Crystal record: CaScBi2 (R-3m)

The starting structure is a calculated one from the Alexandria database (agm003614224).

Method
The geometry is from r2SCAN (our DFT code, 500 eV cutoff) under symmetry constraints. Single-point runs followed with the hybrid HSE06 (our DFT code). Values from PBEsol (our DFT code) and the machine-learned potential SevenNet-l3i5 follow a separate relaxation.

Computing times, on virtual CPUs of a shared AMD EPYC server
Method | k-points | One run
r2SCAN (our DFT code) | 10×10×10 | 54 s on 1 CPU
r2SCAN (VASP) | 10×10×10 | not given
PBEsol (our DFT code) | 10×10×10 | 38 s on 1 CPU
r2SCAN (our DFT code, second run) | 10×10×10 | 50 s on 1 CPU
HSE06 (our DFT code) | 10×10×10 | 52 s on 12 CPUs
SevenNet-l3i5 | n/a | under 1 s on 1 CPU
One run is the wall time to compute the 4-atom cell from scratch, at fixed geometry with those k-points, plus any analysis of its bands, orbitals and charges, which differs between methods.

The Fermi velocity is from interpolated bands, which at times puts it 10 to 20% too low. HSE06 tends to make a metal's bands too wide and its moments too large, so a GGA is often nearer to measurement. The density of states is a broadened average over interpolated bands, and can be 20% or more from the value at the Fermi level itself.

Structure
data_CaScBi2
_symmetry_space_group_name_H-M 'R-3m'
_symmetry_Int_Tables_number 166
_cell_length_a 4.37
_cell_length_b 4.37
_cell_length_c 22.128
_cell_angle_alpha 90
_cell_angle_beta 90
_cell_angle_gamma 120
loop_
_atom_site_label
_atom_site_fract_x
_atom_site_fract_y
_atom_site_fract_z
Ca1 0 0 0
Sc1 0 0 0.5
Bi1 0 0 0.241

Stability
At 0 K, PBEsol finds almost no stiffness against one strain.

Properties
Property | Method and value
Formation energy (eV/atom) | r2SCAN gives −0.829, PBEsol gives −0.702, SevenNet-l3i5 gives −0.699
Volume per atom (Å³) | r2SCAN gives 30.50, PBEsol gives 29.33, SevenNet-l3i5 gives 30.99
Bulk modulus (GPa) | SevenNet-l3i5 gives 38
Density of states at E_F (states/eV per atom) | r2SCAN gives 0.48, HSE06 gives 0.40, PBEsol gives 0.48
Highest phonon at Γ (cm⁻¹) | PBEsol gives 192, SevenNet-l3i5 gives 167
Mean Fermi velocity (10⁵ m/s) | r2SCAN gives 4.7, HSE06 gives 5.5, PBEsol gives 5.0

It has no band gap in r2SCAN, and the states at the Fermi level are mainly Bi p. It has none in HSE06 either.